LaY3HfZr3O14 (R-3m)

LaY3HfZr3O14 was built from LaY3Ti4O14 (R-3m) by replacing Ti by Hf, then replacing 75% of the Hf by Zr in an ordered pattern.

We optimised the atoms and lattice with plane-wave r2SCAN in VASP, keeping the symmetry. We then ran the hybrid HSE06 (VASP) on the result. For comparison we relaxed it with PBEsol (VASP).

Computing times, on virtual CPUs of a shared Intel Xeon server
Method | k-points | One run
r2SCAN (VASP) | 4×4×4 | 3.5 min on 8 CPUs
PBEsol (VASP) | 4×4×4 | 2.4 min on 4 CPUs
LAK (VASP) | 4×4×4 | 13 min on 2 CPUs
HSE06 (VASP) | 2×2×2 | 10 min on 16 CPUs
One run is the wall time to compute the 22-atom cell from scratch, at fixed geometry with those k-points, plus any analysis of its bands, orbitals and charges, which differs between methods.

The crystal is trigonal (R-3m). Its primitive cell in POSCAR format:
LaY3HfZr3O14
1.0
0 -4.3137 6.0974
3.7358 2.1569 6.0974
-3.7358 2.1569 6.0974
O Hf Zr Y La
14 1 3 3 1
Direct
0.1312 0.1312 0.1312
0.8688 0.8688 0.8688
0.8389 0.417 0.8389
0.1611 0.583 0.1611
0.8389 0.8389 0.417
0.1611 0.1611 0.583
0.417 0.8389 0.8389
0.583 0.1611 0.1611
0.5853 0.1663 0.5853
0.4147 0.8337 0.4147
0.5853 0.5853 0.1663
0.4147 0.4147 0.8337
0.1663 0.5853 0.5853
0.8337 0.4147 0.4147
0.5 0.5 0.5
0.5 0.5 0
0 0.5 0.5
0.5 0 0.5
0 0 0.5
0.5 0 0
0 0.5 0
0 0 0

At 0 K, the machine-learned potential SevenNet-0 finds it unstable, with imaginary vibration at the zone centre (down to 71i cm⁻¹).

Method | Band gap (eV) | Formation energy (eV/atom) | Volume per atom (Å³) | Harmonic-mean electron mass (m_e)
r2SCAN | 3.73 | −3.870 | 13.40 | 0.776
HSE06 | 4.79 | n/a | n/a | n/a
PBEsol | 3.06 | −3.619 | 13.16 | 0.721

In r2SCAN the gap is direct; the valence edge is mainly O p; the conduction edge is mainly Zr d and O p.